Relaxed structures: Ge

One point defect at a time was put into pure Ge: Ge vacancy; Ge interstitial; H interstitial. The perfect cell has 36 atoms. Its lattice was held, and the atoms relaxed.

Ge (P-3m1), relaxed in PBEsol (GPAW):
{"group": "P-3m1", "cell": {"a": 4.007, "c": 6.605}, "sites": [["Ge", "2d", "1/3", "2/3", 0.563], ["Ge", "2d", "1/3", "2/3", 0.9369]]}

A neutral Ge vacancy in Ge (P-3m1), 36-atom cell, spin-polarized, relaxed in PBEsol (GPAW):
{"group": "R3m", "cell": {"a": 12.022, "c": 19.816}, "sites": [["Ge", "3a", 0, 0, 0.0115], ["Ge", "3a", 0, 0, 0.244], ["Ge", "3a", 0, 0, 0.3685], ["Ge", "3a", 0, 0, 0.5766], ["Ge", "3a", 0, 0, 0.7009], ["Ge", "9b", 0.1917, 0.0958, 0.8731], ["Ge", "9b", 0.2121, 0.106, 0.0741], ["Ge", "9b", 0.2207, 0.1104, 0.747], ["Ge", "9b", 0.2213, 0.1106, 0.2007], ["Ge", "9b", 0.2218, 0.4435, 0.0767], ["Ge", "9b", 0.2222, 0.1111, 0.5343], ["Ge", "18c", 0.0003, 0.3351, 0.3687], ["Ge", "18c", 0.006, 0.3382, 0.5765]]}

A neutral Ge interstitial in Ge (P-3m1), 36-atom cell, relaxed in PBEsol (GPAW):
{"group": "R3m", "cell": {"a": 12.022, "c": 19.816}, "sites": [["Ge", "3a", 0, 0, 0.0835], ["Ge", "9b", 0.1062, 0.2123, 0.6436], ["Ge", "9b", 0.1069, 0.2138, 0.8565], ["Ge", "9b", 0.1081, 0.5541, 0.8538], ["Ge", "9b", 0.1097, 0.2194, 0.5196], ["Ge", "9b", 0.1109, 0.2217, 0.9811], ["Ge", "9b", 0.1111, 0.2222, 0.3119], ["Ge", "9b", 0.2173, 0.4345, 0.6871], ["Ge", "9b", 0.2188, 0.4377, 0.8145], ["Ge", "9b", 0.2209, 0.1104, 0.3532], ["Ge", "9b", 0.2215, 0.4429, 0.4796], ["Ge", "9b", 0.2215, 0.1108, 0.4774], ["Ge", "9b", 0.2217, 0.4435, 0.355]]}

A neutral H interstitial in Ge (P-3m1), 36-atom cell, relaxed in PBEsol (GPAW):
{"group": "C2/m", "cell": {"a": 14.923, "b": 12.022, "c": 9.581, "beta": 105.87}, "sites": [["Ge", "4i", 0.034, 0, 0.1321], ["Ge", "4i", 0.0904, 0, 0.7417], ["Ge", "4i", 0.1042, 0.5, 0.6249], ["Ge", "4i", 0.1318, 0.5, 0.2053], ["Ge", "4i", 0.2088, 0.5, 0.4677], ["Ge", "4i", 0.2438, 0, 0.9213], ["Ge", "8j", 0.0355, 0.3338, 0.1313], ["Ge", "8j", 0.0761, 0.1667, 0.5893], ["Ge", "8j", 0.0916, 0.3284, 0.7502], ["Ge", "8j", 0.1315, 0.166, 0.1999], ["Ge", "8j", 0.1992, 0.1688, 0.4632], ["Ge", "8j", 0.2441, 0.3338, 0.926], ["H", "2d", 0, 0.5, 0.5]]}
